Relaxed structures: Zr3O

The outermost plane of O on both faces of a (10-10) film of Zr3O was replaced by C, N or S. The film has 40 atoms in its cell. They relaxed, at the in-plane lattice that an earlier step gave it.

A (10-10) film of Zr3O, about 8 Å thick, relaxed in PBEsol:
40
Lattice="15.4463 0 0 0 5.5923 0 0 0 19.5329" pbc="T T F"
O 2.57 2.822 6.609
O 10.293 2.771 6.609
Zr 1.336 1.1 6.656
Zr 6.441 1.084 6.664
Zr 11.523 1.075 6.682
Zr 3.8 4.517 6.682
Zr 9.059 4.492 6.656
Zr 14.164 4.508 6.664
O 12.889 0.029 8.083
Zr 3.876 1.824 8.087
Zr 8.981 1.861 8.14
Zr 1.258 3.732 8.14
Zr 11.599 3.769 8.087
O 5.166 5.563 8.083
Zr 14.172 1.871 8.191
Zr 6.449 3.721 8.191
Zr 6.43 0.974 9.736
Zr 14.153 4.618 9.736
Zr 11.585 0.887 9.766
Zr 1.293 0.974 9.797
O 0 2.796 9.766
O 7.723 2.796 9.766
Zr 9.017 4.618 9.797
Zr 3.862 4.706 9.766
Zr 8.997 1.871 11.342
Zr 1.274 3.721 11.342
O 10.28 0.029 11.449
Zr 3.847 1.824 11.446
Zr 14.188 1.861 11.393
Zr 6.465 3.732 11.393
Zr 11.57 3.769 11.446
O 2.557 5.563 11.449
Zr 1.282 1.084 12.869
Zr 6.387 1.1 12.877
Zr 11.646 1.075 12.851
O 5.153 2.822 12.924
O 12.876 2.771 12.924
Zr 3.923 4.517 12.851
Zr 9.005 4.508 12.869
Zr 14.11 4.492 12.877

A (10-10) film of Zr3O, about 8 Å thick, relaxed in r2SCAN:
40
Lattice="15.4463 0 0 0 5.5923 0 0 0 19.5329" pbc="T T F"
Zr 1.291 1.133 6.556
Zr 6.433 1.11 6.601
Zr 11.541 1.095 6.612
O 2.558 2.827 6.553
O 10.281 2.765 6.553
Zr 3.818 4.497 6.612
Zr 9.014 4.459 6.556
Zr 14.156 4.483 6.601
O 12.879 0.037 8.044
Zr 3.846 1.806 8.045
Zr 11.57 3.787 8.045
O 5.156 5.556 8.044
Zr 8.978 1.831 8.106
Zr 1.254 3.762 8.106
Zr 14.177 1.868 8.171
Zr 6.454 3.724 8.171
Zr 6.409 0.985 9.728
Zr 14.133 4.607 9.728
Zr 11.585 0.93 9.766
Zr 1.314 0.985 9.805
O 0 2.796 9.766
O 7.723 2.796 9.766
Zr 9.037 4.607 9.805
Zr 3.862 4.662 9.766
Zr 14.192 1.831 11.426
Zr 8.992 1.868 11.362
Zr 1.269 3.724 11.362
Zr 6.469 3.762 11.426
O 10.291 0.037 11.489
Zr 3.877 1.806 11.488
Zr 11.6 3.787 11.488
O 2.568 5.556 11.489
Zr 1.29 1.11 12.932
Zr 11.628 1.095 12.92
Zr 3.905 4.497 12.92
Zr 9.013 4.483 12.932
Zr 6.432 1.133 12.977
O 5.166 2.827 12.98
O 12.889 2.765 12.98
Zr 14.155 4.459 12.977

A (10-10) film of Zr3O, about 8 Å thick, with C for the outermost O, relaxed in PBEsol:
40
Lattice="15.4463 0 0 0 5.5923 0 0 0 19.316" pbc="T T F"
Zr 1.246 1.266 6.328
Zr 8.969 4.327 6.328
Zr 11.64 1.064 6.492
C 10.18 2.629 6.485
C 2.457 2.964 6.485
Zr 3.916 4.528 6.492
Zr 6.36 1.164 6.582
Zr 14.083 4.428 6.582
Zr 3.807 1.821 7.919
Zr 11.53 3.771 7.919
O 12.88 0.004 8.002
Zr 8.912 1.686 7.997
Zr 1.189 3.906 7.997
O 5.157 5.589 8.002
Zr 14.199 1.818 8.115
Zr 6.476 3.775 8.115
Zr 6.368 1.05 9.627
Zr 14.091 4.543 9.627
Zr 11.585 0.891 9.658
Zr 1.355 1.05 9.689
O 0 2.796 9.658
O 7.723 2.796 9.658
Zr 9.078 4.543 9.689
Zr 3.862 4.702 9.658
Zr 8.97 1.818 11.2
Zr 1.247 3.775 11.2
O 10.289 0.004 11.314
Zr 14.258 1.686 11.319
Zr 6.534 3.906 11.319
O 2.566 5.589 11.314
Zr 3.916 1.821 11.397
Zr 11.639 3.771 11.397
Zr 1.363 1.164 12.734
Zr 9.086 4.428 12.734
Zr 11.53 1.064 12.824
C 12.99 2.629 12.831
C 5.266 2.964 12.831
Zr 3.807 4.528 12.824
Zr 6.477 1.266 12.988
Zr 14.201 4.327 12.988

A (10-10) film of Zr3O, about 8 Å thick, with C for the outermost O, relaxed in r2SCAN:
40
Lattice="15.4463 0 0 0 5.5923 0 0 0 19.316" pbc="T T F"
Zr 1.188 1.347 6.19
Zr 8.911 4.246 6.19
Zr 11.658 1.08 6.416
C 10.139 2.579 6.405
C 2.415 3.014 6.405
Zr 3.934 4.512 6.416
Zr 6.341 1.192 6.524
Zr 14.064 4.401 6.524
Zr 3.76 1.8 7.862
Zr 11.483 3.792 7.862
O 12.87 0.003 7.964
Zr 8.901 1.639 7.964
Zr 1.178 3.953 7.964
O 5.146 5.59 7.964
Zr 14.202 1.812 8.099
Zr 6.479 3.78 8.099
Zr 6.342 1.06 9.609
Zr 14.065 4.533 9.609
Zr 11.585 0.923 9.658
Zr 1.381 1.06 9.707
O 0 2.796 9.658
O 7.723 2.796 9.658
Zr 9.104 4.533 9.707
Zr 3.862 4.669 9.658
Zr 8.967 1.812 11.217
Zr 1.244 3.78 11.217
O 10.3 0.003 11.352
Zr 14.269 1.639 11.352
Zr 6.545 3.953 11.352
O 2.577 5.59 11.352
Zr 3.964 1.8 11.454
Zr 11.687 3.792 11.454
Zr 1.382 1.192 12.792
Zr 9.105 4.401 12.792
Zr 11.512 1.08 12.9
C 13.031 2.579 12.911
C 5.308 3.014 12.911
Zr 3.789 4.512 12.9
Zr 6.535 1.347 13.126
Zr 14.258 4.246 13.126

A (10-10) film of Zr3O, about 8 Å thick, with N for the outermost O, relaxed in PBEsol:
40
Lattice="15.4463 0 0 0 5.5923 0 0 0 19.316" pbc="T T F"
Zr 1.331 1.24 6.399
Zr 9.055 4.352 6.399
Zr 11.557 1.098 6.525
N 10.247 2.706 6.505
N 2.524 2.886 6.505
Zr 3.834 4.494 6.525
Zr 6.381 1.136 6.568
Zr 14.104 4.457 6.568
O 12.882 0.023 7.987
Zr 3.842 1.821 7.953
Zr 8.952 1.776 8.013
Zr 1.229 3.816 8.013
Zr 11.565 3.771 7.953
O 5.159 5.57 7.987
Zr 14.192 1.846 8.089
Zr 6.469 3.746 8.089
Zr 6.397 1.012 9.633
Zr 14.12 4.58 9.633
Zr 11.585 0.881 9.658
Zr 1.326 1.012 9.683
O 0 2.796 9.658
O 7.723 2.796 9.658
Zr 9.05 4.58 9.683
Zr 3.862 4.711 9.658
Zr 8.978 1.846 11.227
Zr 1.255 3.746 11.227
O 10.287 0.023 11.329
Zr 14.217 1.776 11.303
Zr 6.494 3.816 11.303
O 2.564 5.57 11.329
Zr 3.881 1.821 11.363
Zr 11.604 3.771 11.363
Zr 1.342 1.136 12.748
Zr 9.066 4.457 12.748
Zr 11.612 1.098 12.791
N 12.923 2.706 12.811
N 5.2 2.886 12.811
Zr 3.889 4.494 12.791
Zr 6.392 1.24 12.917
Zr 14.115 4.352 12.917

A (10-10) film of Zr3O, about 8 Å thick, with N for the outermost O, relaxed in r2SCAN:
40
Lattice="15.4463 0 0 0 5.5923 0 0 0 19.316" pbc="T T F"
Zr 1.275 1.329 6.25
Zr 8.998 4.263 6.25
N 10.234 2.676 6.435
N 2.511 2.916 6.435
Zr 11.595 1.115 6.454
Zr 6.37 1.165 6.511
Zr 14.093 4.427 6.511
Zr 3.872 4.477 6.454
Zr 3.805 1.805 7.91
Zr 11.528 3.787 7.91
O 12.874 0.026 7.954
Zr 8.946 1.732 7.982
Zr 1.223 3.86 7.982
O 5.151 5.566 7.954
Zr 14.209 1.836 8.07
Zr 6.485 3.756 8.07
Zr 6.374 1.023 9.62
Zr 14.097 4.569 9.62
Zr 11.585 0.913 9.658
Zr 1.349 1.023 9.696
O 0 2.796 9.658
O 7.723 2.796 9.658
Zr 9.073 4.569 9.696
Zr 3.862 4.679 9.658
Zr 8.961 1.836 11.246
Zr 1.238 3.756 11.246
Zr 14.223 1.732 11.334
Zr 6.5 3.86 11.334
O 10.295 0.026 11.362
Zr 3.918 1.805 11.406
Zr 11.642 3.787 11.406
O 2.572 5.566 11.362
Zr 1.353 1.165 12.805
Zr 9.077 4.427 12.805
Zr 11.575 1.115 12.862
N 12.936 2.676 12.881
N 5.213 2.916 12.881
Zr 3.852 4.477 12.862
Zr 6.448 1.329 13.066
Zr 14.171 4.263 13.066

A (10-10) film of Zr3O, about 8 Å thick, with S for the outermost O, relaxed in PBEsol:
40
Lattice="15.4463 0 0 0 5.5923 0 0 0 19.316" pbc="T T F"
S 2.497 2.781 5.784
S 10.22 2.811 5.784
Zr 11.678 0.972 6.545
Zr 3.955 4.62 6.545
Zr 1.095 0.887 6.61
Zr 6.362 1.177 6.569
Zr 14.085 4.416 6.569
Zr 8.818 4.705 6.61
O 5.171 0.03 8.032
Zr 3.823 1.876 7.953
Zr 8.964 1.914 7.958
Zr 1.241 3.678 7.958
Zr 11.547 3.717 7.953
O 12.894 5.563 8.032
Zr 14.134 1.837 8.161
Zr 6.41 3.755 8.161
Zr 6.456 0.988 9.611
Zr 14.179 4.605 9.611
Zr 11.585 0.849 9.658
Zr 1.268 0.988 9.705
O 0 2.796 9.658
O 7.723 2.796 9.658
Zr 8.991 4.605 9.705
Zr 3.862 4.743 9.658
Zr 9.036 1.837 11.155
Zr 1.313 3.755 11.155
O 2.552 0.03 11.284
O 10.275 5.563 11.284
Zr 3.9 1.876 11.363
Zr 14.206 1.914 11.358
Zr 6.483 3.678 11.358
Zr 11.623 3.717 11.363
Zr 6.628 0.887 12.706
Zr 1.361 1.177 12.747
Zr 9.084 4.416 12.747
Zr 14.351 4.705 12.706
Zr 11.491 0.972 12.771
Zr 3.768 4.62 12.771
S 5.226 2.781 13.532
S 12.949 2.811 13.532

A (10-10) film of Zr3O, about 8 Å thick, with S for the outermost O, relaxed in r2SCAN:
40
Lattice="15.4463 0 0 0 5.5923 0 0 0 19.316" pbc="T T F"
S 10.191 2.733 5.677
S 2.468 2.86 5.677
Zr 1.018 0.977 6.463
Zr 11.737 0.976 6.473
Zr 6.365 1.21 6.524
Zr 14.088 4.383 6.524
Zr 4.013 4.616 6.473
Zr 8.741 4.616 6.463
Zr 8.949 1.844 7.926
Zr 3.795 1.852 7.859
Zr 1.226 3.749 7.926
Zr 11.518 3.741 7.859
O 5.16 0.026 8.021
O 12.883 5.567 8.021
Zr 14.152 1.821 8.154
Zr 6.429 3.771 8.154
Zr 6.408 1.011 9.631
Zr 14.132 4.582 9.631
Zr 11.585 0.908 9.658
Zr 1.315 1.011 9.685
O 0 2.796 9.658
O 7.723 2.796 9.658
Zr 9.038 4.582 9.685
Zr 3.862 4.685 9.658
Zr 9.017 1.821 11.162
Zr 1.294 3.771 11.162
O 2.563 0.026 11.295
O 10.287 5.567 11.295
Zr 14.221 1.844 11.39
Zr 6.498 3.749 11.39
Zr 3.928 1.852 11.457
Zr 11.652 3.741 11.457
Zr 11.433 0.976 12.843
Zr 1.358 1.21 12.792
Zr 9.081 4.383 12.792
Zr 3.71 4.616 12.843
Zr 6.705 0.977 12.853
Zr 14.428 4.616 12.853
S 12.979 2.733 13.639
S 5.255 2.86 13.639
